Relaxed structures: Ti4Cu2O

In Ti4Cu2O, one Cu atom in 8 was replaced by Ge or In. All runs used one cell of 28 atoms, in which the atoms and the lattice relaxed.

Ti4Cu2O (Fd-3m), spin-polarized, relaxed in r2SCAN+D3(BJ):
{"group": "Fd-3m", "origin": 2, "cell": {"a": 11.317}, "sites": [["Cu", "32e", 0.0411, 0.0411, 0.2089], ["O", "16d", 0, 0, 0.5], ["Ti", "16c", 0, 0, 0], ["Ti", "48f", 0.0583, 0.375, 0.875]]}

Ge substituting for Cu in Ti4Cu2O (Fd-3m), 1 in 8, spin-polarized, relaxed in r2SCAN:
{"group": "R3m", "cell": {"a": 8.041, "c": 19.89}, "sites": [["Cu", "3a", 0, 0, 0.585], ["Cu", "9b", 0.1102, 0.5551, 0.1389], ["Cu", "9b", 0.2218, 0.4436, 0.9458], ["Ge", "3a", 0, 0, 0.1572], ["O", "3a", 0, 0, 0.8748], ["O", "9b", 0.1675, 0.335, 0.7081], ["Ti", "3a", 0, 0, 0.3764], ["Ti", "9b", 0.0839, 0.542, 0.4781], ["Ti", "9b", 0.0848, 0.5424, 0.7259], ["Ti", "9b", 0.1687, 0.3374, 0.2104], ["Ti", "9b", 0.2111, 0.4221, 0.3559], ["Ti", "9b", 0.2123, 0.4247, 0.6058]]}

Ge substituting for Cu in Ti4Cu2O (Fd-3m), 1 in 8, spin-polarized, relaxed in PBEsol:
{"group": "R3m", "cell": {"a": 7.971, "c": 19.796}, "sites": [["Cu", "3a", 0, 0, 0.5835], ["Cu", "9b", 0.1106, 0.2212, 0.4727], ["Cu", "9b", 0.2219, 0.111, 0.2792], ["Ge", "3a", 0, 0, 0.1563], ["O", "3a", 0, 0, 0.8745], ["O", "9b", 0.1672, 0.3343, 0.708], ["Ti", "3a", 0, 0, 0.3761], ["Ti", "9b", 0.0846, 0.5423, 0.7254], ["Ti", "9b", 0.0872, 0.5436, 0.4774], ["Ti", "9b", 0.1681, 0.3363, 0.2106], ["Ti", "9b", 0.213, 0.426, 0.6062], ["Ti", "9b", 0.2133, 0.4266, 0.3569]]}

Ge substituting for Cu in Ti4Cu2O (Fd-3m), 1 in 8, spin-polarized, relaxed in r2SCAN+D3(BJ):
{"group": "R3m", "cell": {"a": 7.988, "c": 19.768}, "sites": [["Cu", "3a", 0, 0, 0.5849], ["Cu", "9b", 0.1102, 0.5551, 0.1389], ["Cu", "9b", 0.2218, 0.4437, 0.9458], ["Ge", "3a", 0, 0, 0.1573], ["O", "3a", 0, 0, 0.8747], ["O", "9b", 0.1675, 0.3349, 0.7081], ["Ti", "3a", 0, 0, 0.3764], ["Ti", "9b", 0.0838, 0.5419, 0.4781], ["Ti", "9b", 0.0846, 0.5423, 0.726], ["Ti", "9b", 0.1687, 0.3373, 0.2104], ["Ti", "9b", 0.2112, 0.4224, 0.3559], ["Ti", "9b", 0.2122, 0.4244, 0.6057]]}

In substituting for Cu in Ti4Cu2O (Fd-3m), 1 in 8, spin-polarized, relaxed in PBEsol:
{"group": "R3m", "cell": {"a": 8.036, "c": 19.855}, "sites": [["Cu", "3a", 0, 0, 0.5877], ["Cu", "9b", 0.1099, 0.2198, 0.4716], ["Cu", "9b", 0.2221, 0.4441, 0.9441], ["In", "3a", 0, 0, 0.1622], ["O", "3a", 0, 0, 0.875], ["O", "9b", 0.1671, 0.3341, 0.708], ["Ti", "3a", 0, 0, 0.3743], ["Ti", "9b", 0.0839, 0.542, 0.7226], ["Ti", "9b", 0.0933, 0.5467, 0.4766], ["Ti", "9b", 0.1744, 0.3488, 0.2134], ["Ti", "9b", 0.2131, 0.4261, 0.6063], ["Ti", "9b", 0.2131, 0.4263, 0.3577]]}

In substituting for Cu in Ti4Cu2O (Fd-3m), 1 in 8, spin-polarized, relaxed in r2SCAN+D3(BJ):
{"group": "R3m", "cell": {"a": 8.052, "c": 19.848}, "sites": [["Cu", "3a", 0, 0, 0.5895], ["Cu", "9b", 0.1102, 0.5551, 0.1373], ["Cu", "9b", 0.2212, 0.4425, 0.944], ["In", "3a", 0, 0, 0.1635], ["O", "3a", 0, 0, 0.8753], ["O", "9b", 0.1675, 0.3349, 0.7081], ["Ti", "3a", 0, 0, 0.3741], ["Ti", "9b", 0.084, 0.542, 0.7236], ["Ti", "9b", 0.0889, 0.5444, 0.4779], ["Ti", "9b", 0.1755, 0.351, 0.2127], ["Ti", "9b", 0.2107, 0.4213, 0.3565], ["Ti", "9b", 0.2121, 0.4242, 0.6058]]}
